Relaxed structures: Li2InGaS4

In Li2InGaS4, a fraction x of the Li atoms was replaced by Na. Every composition used one cell of 8 atoms with 2 of these sites, and the atoms and the lattice relaxed.

Li2InGaS4 (I-4), relaxed in PBEsol (VASP):
{"group": "I-4", "cell": {"a": 5.609, "c": 10.696}, "sites": [["Ga", "2c", 0, 0.5, 0.25], ["In", "2b", 0, 0, 0.5], ["Li", "2a", 0, 0, 0], ["Li", "2d", 0, 0.5, 0.75], ["S", "8g", 0.2335, 0.2561, 0.1312]]}

Li2InGaS4 (I-4), relaxed in r2SCAN (GPAW):
{"group": "I-4", "cell": {"a": 5.656, "c": 10.768}, "sites": [["Ga", "2c", 0, 0.5, 0.25], ["In", "2b", 0, 0, 0.5], ["Li", "2a", 0, 0, 0], ["Li", "2d", 0, 0.5, 0.75], ["S", "8g", 0.2342, 0.2587, 0.1308]]}

Li2InGaS4 (I-4), relaxed in HSEsol (VASP):
{"group": "I-4", "cell": {"a": 5.59, "c": 10.661}, "sites": [["Ga", "2c", 0, 0.5, 0.25], ["In", "2b", 0, 0, 0.5], ["Li", "2a", 0, 0, 0], ["Li", "2d", 0, 0.5, 0.75], ["S", "8g", 0.2338, 0.2581, 0.131]]}

NaLiInGaS4 (I-4), relaxed in r2SCAN (GPAW):
{"group": "I-4", "cell": {"a": 5.969, "c": 10.566}, "sites": [["Ga", "2c", 0, 0.5, 0.25], ["In", "2b", 0, 0, 0.5], ["Li", "2d", 0, 0.5, 0.75], ["Na", "2a", 0, 0, 0], ["S", "8g", 0.2182, 0.7488, 0.3615]]}

NaLiInGaS4 (I-4), relaxed in HSEsol (VASP):
{"group": "I-4", "cell": {"a": 5.909, "c": 10.474}, "sites": [["Ga", "2c", 0, 0.5, 0.25], ["In", "2b", 0, 0, 0.5], ["Li", "2d", 0, 0.5, 0.75], ["Na", "2a", 0, 0, 0], ["S", "8g", 0.2177, 0.7495, 0.3607]]}

NaLiInGaS4 (I-4), relaxed in HSE06 (VASP):
{"group": "I-4", "cell": {"a": 5.943, "c": 10.662}, "sites": [["Ga", "2c", 0, 0.5, 0.25], ["In", "2b", 0, 0, 0.5], ["Li", "2d", 0, 0.5, 0.75], ["Na", "2a", 0, 0, 0], ["S", "8g", 0.217, 0.7492, 0.3612]]}

Na2InGaS4 (I-4), relaxed in PBEsol (VASP):
{"group": "I-4", "cell": {"a": 6.406, "c": 9.479}, "sites": [["Ga", "2c", 0, 0.5, 0.25], ["In", "2b", 0, 0, 0.5], ["Na", "2a", 0, 0, 0], ["Na", "2d", 0, 0.5, 0.75], ["S", "8g", 0.1999, 0.7353, 0.3689]]}

Na2InGaS4 (I-4), relaxed in HSEsol (VASP):
{"group": "I-4", "cell": {"a": 6.353, "c": 9.604}, "sites": [["Ga", "2c", 0, 0.5, 0.25], ["In", "2b", 0, 0, 0.5], ["Na", "2a", 0, 0, 0], ["Na", "2d", 0, 0.5, 0.75], ["S", "8g", 0.1981, 0.7356, 0.3692]]}

Na2InGaS4 (I-4), relaxed in HSE06 (VASP):
{"group": "I-4", "cell": {"a": 6.344, "c": 9.919}, "sites": [["Ga", "2c", 0, 0.5, 0.25], ["In", "2b", 0, 0, 0.5], ["Na", "2a", 0, 0, 0], ["Na", "2d", 0, 0.5, 0.75], ["S", "8g", 0.1983, 0.7357, 0.3691]]}
